Relaxed structures: LaAuO2

Hydrostatic pressure was applied to LaAuO2. The atoms and the lattice relaxed at each pressure.

LaAuO2 (R-3m), relaxed in TM (VASP):
{"group": "R-3m", "cell": {"a": 3.867, "c": 17.827}, "sites": [["Au", "3b", 0, 0, 0.5], ["La", "3a", 0, 0, 0], ["O", "6c", 0, 0, 0.3873]]}

LaAuO2 (R-3m), relaxed in vdW-DF-C09 (SIESTA):
{"group": "R-3m", "cell": {"a": 3.856, "c": 17.884}, "sites": [["Au", "3b", 0, 0, 0.5], ["La", "3a", 0, 0, 0], ["O", "6c", 0, 0, 0.3874]]}

LaAuO2 (R-3m), at 4 GPa, relaxed in r2SCAN (our DFT code):
{"group": "R-3m", "cell": {"a": 3.827, "c": 17.712}, "sites": [["Au", "3b", 0, 0, 0.5], ["La", "3a", 0, 0, 0], ["O", "6c", 0, 0, 0.3878]]}

LaAuO2 (R-3m), at 4 GPa, relaxed in PBEsol (our DFT code):
{"group": "R-3m", "cell": {"a": 3.798, "c": 17.546}, "sites": [["Au", "3b", 0, 0, 0.5], ["La", "3a", 0, 0, 0], ["O", "6c", 0, 0, 0.3875]]}

LaAuO2 (R-3m), at 4 GPa, relaxed in TM (VASP):
{"group": "R-3m", "cell": {"a": 3.811, "c": 17.706}, "sites": [["Au", "3b", 0, 0, 0.5], ["La", "3a", 0, 0, 0], ["O", "6c", 0, 0, 0.3874]]}

LaAuO2 (R-3m), at 4 GPa, relaxed in vdW-DF-C09 (SIESTA):
{"group": "R-3m", "cell": {"a": 3.8, "c": 17.773}, "sites": [["Au", "3b", 0, 0, 0.5], ["La", "3a", 0, 0, 0], ["O", "6c", 0, 0, 0.3875]]}

LaAuO2 (R-3m), at 8 GPa, relaxed in r2SCAN (our DFT code):
{"group": "R-3m", "cell": {"a": 3.779, "c": 17.611}, "sites": [["Au", "3b", 0, 0, 0.5], ["La", "3a", 0, 0, 0], ["O", "6c", 0, 0, 0.3879]]}

LaAuO2 (R-3m), at 8 GPa, relaxed in PBEsol (our DFT code):
{"group": "R-3m", "cell": {"a": 3.751, "c": 17.448}, "sites": [["Au", "3b", 0, 0, 0.5], ["La", "3a", 0, 0, 0], ["O", "6c", 0, 0, 0.3876]]}

LaAuO2 (R-3m), at 8 GPa, relaxed in TM (VASP):
{"group": "R-3m", "cell": {"a": 3.764, "c": 17.606}, "sites": [["Au", "3b", 0, 0, 0.5], ["La", "3a", 0, 0, 0], ["O", "6c", 0, 0, 0.3875]]}

LaAuO2 (R-3m), at 8 GPa, relaxed in vdW-DF-C09 (SIESTA):
{"group": "R-3m", "cell": {"a": 3.753, "c": 17.668}, "sites": [["Au", "3b", 0, 0, 0.5], ["La", "3a", 0, 0, 0], ["O", "6c", 0, 0, 0.3877]]}

LaAuO2 (R-3m), at 12 GPa, relaxed in r2SCAN (our DFT code):
{"group": "R-3m", "cell": {"a": 3.736, "c": 17.526}, "sites": [["Au", "3b", 0, 0, 0.5], ["La", "3a", 0, 0, 0], ["O", "6c", 0, 0, 0.3881]]}

LaAuO2 (R-3m), at 12 GPa, relaxed in PBEsol (our DFT code):
{"group": "R-3m", "cell": {"a": 3.71, "c": 17.366}, "sites": [["Au", "3b", 0, 0, 0.5], ["La", "3a", 0, 0, 0], ["O", "6c", 0, 0, 0.3877]]}

LaAuO2 (R-3m), at 12 GPa, relaxed in TM (VASP):
{"group": "R-3m", "cell": {"a": 3.72, "c": 17.524}, "sites": [["Au", "3b", 0, 0, 0.5], ["La", "3a", 0, 0, 0], ["O", "6c", 0, 0, 0.3877]]}

LaAuO2 (R-3m), at 12 GPa, relaxed in vdW-DF-C09 (SIESTA):
{"group": "R-3m", "cell": {"a": 3.709, "c": 17.599}, "sites": [["Au", "3b", 0, 0, 0.5], ["La", "3a", 0, 0, 0], ["O", "6c", 0, 0, 0.3879]]}
